Relaxed structures: NiBi

Films of NiBi with (10-10) faces were cut to different thicknesses. Each has the bulk's composition, and bare surfaces. The in-plane lattice was held at the bulk's, and all atoms relaxed.

The (10-10) surface of NiBi (P63/mmc), 3.6 Å film, relaxed in PBEsol (GPAW):
4
Lattice="4.1028 0 0 0 5.1619 0 0 0 15.3703" pbc="T T F"
Bi 0 1.29 6.651
Ni 2.051 0 7.685
Ni 2.051 2.581 7.685
Bi 0 3.871 8.72

The (10-10) surface of NiBi (P63/mmc), 7.1 Å film, relaxed in PBEsol (GPAW):
8
Lattice="4.1028 0 0 0 5.1619 0 0 0 18.9257" pbc="T T F"
Bi 0 1.29 6.574
Ni 2.051 0.046 7.768
Ni 2.051 2.535 7.768
Bi 0 3.871 8.724
Bi 2.051 1.29 10.201
Ni 0 2.627 11.158
Ni 0 5.116 11.158
Bi 2.051 3.871 12.352

The (10-10) surface of NiBi (P63/mmc), 10.7 Å film, relaxed in PBEsol (GPAW):
12
Lattice="4.1028 0 0 0 5.1619 0 0 0 22.4811" pbc="T T F"
Bi 0 1.29 6.634
Ni 2.051 0.031 7.777
Ni 2.051 2.55 7.777
Bi 0 3.871 8.781
Bi 2.051 1.29 10.114
Ni 0 0 11.241
Ni 0 2.581 11.241
Bi 2.051 3.871 12.367
Bi 0 1.29 13.7
Ni 2.051 2.612 14.704
Ni 2.051 5.131 14.704
Bi 0 3.871 15.847

The (10-10) surface of NiBi (P63/mmc), 14.2 Å film, relaxed in PBEsol (GPAW):
16
Lattice="4.1028 0 0 0 5.1619 0 0 0 26.0365" pbc="T T F"
Bi 0 1.29 6.629
Ni 2.051 0.022 7.781
Ni 2.051 2.559 7.781
Bi 0 3.871 8.799
Bi 2.051 1.29 10.109
Ni 0 2.589 11.246
Ni 0 5.153 11.246
Bi 2.051 3.871 12.429
Bi 0 1.29 13.607
Ni 2.051 0.009 14.791
Ni 2.051 2.572 14.791
Bi 0 3.871 15.928
Bi 2.051 1.29 17.238
Ni 0 2.603 18.255
Ni 0 5.14 18.255
Bi 2.051 3.871 19.407
